Relaxed structures: In5NP2Sb2

In In5NP2Sb2, a fraction x of the P atoms was replaced by As. Every composition used one cell of 20 atoms with 4 of these sites, and the atoms and the lattice relaxed.

In5NP2Sb2 (Cm), relaxed in PBEsol (VASP):
{"group": "Cm", "cell": {"a": 7.25, "b": 4.194, "c": 17.679, "beta": 97.81}, "sites": [["In", "2a", 0.109, 0.5, 0.8269], ["In", "2a", 0.2118, 0, 0.634], ["In", "2a", 0.3009, 0.5, 0.4028], ["In", "2a", 0.3897, 0, 0.1689], ["In", "2a", 0.4917, 0.5, 0.9757], ["N", "2a", 0.1501, 0.5, 0.9496], ["P", "2a", 0.041, 0, 0.1233], ["P", "2a", 0.2588, 0, 0.7768], ["Sb", "2a", 0.3538, 0.5, 0.561], ["Sb", "2a", 0.4433, 0, 0.331]]}

In5NAs2Sb2 (Cm), relaxed in PBEsol (VASP):
{"group": "Cm", "cell": {"a": 7.383, "b": 4.268, "c": 17.879, "beta": 97.86}, "sites": [["As", "2a", 0.0417, 0, 0.1249], ["As", "2a", 0.2581, 0, 0.7745], ["In", "2a", 0.1093, 0.5, 0.8281], ["In", "2a", 0.2104, 0, 0.6283], ["In", "2a", 0.3001, 0.5, 0.4022], ["In", "2a", 0.3918, 0, 0.1746], ["In", "2a", 0.4908, 0.5, 0.9744], ["N", "2a", 0.1499, 0.5, 0.9493], ["Sb", "2a", 0.3539, 0.5, 0.5592], ["Sb", "2a", 0.4442, 0, 0.3345]]}
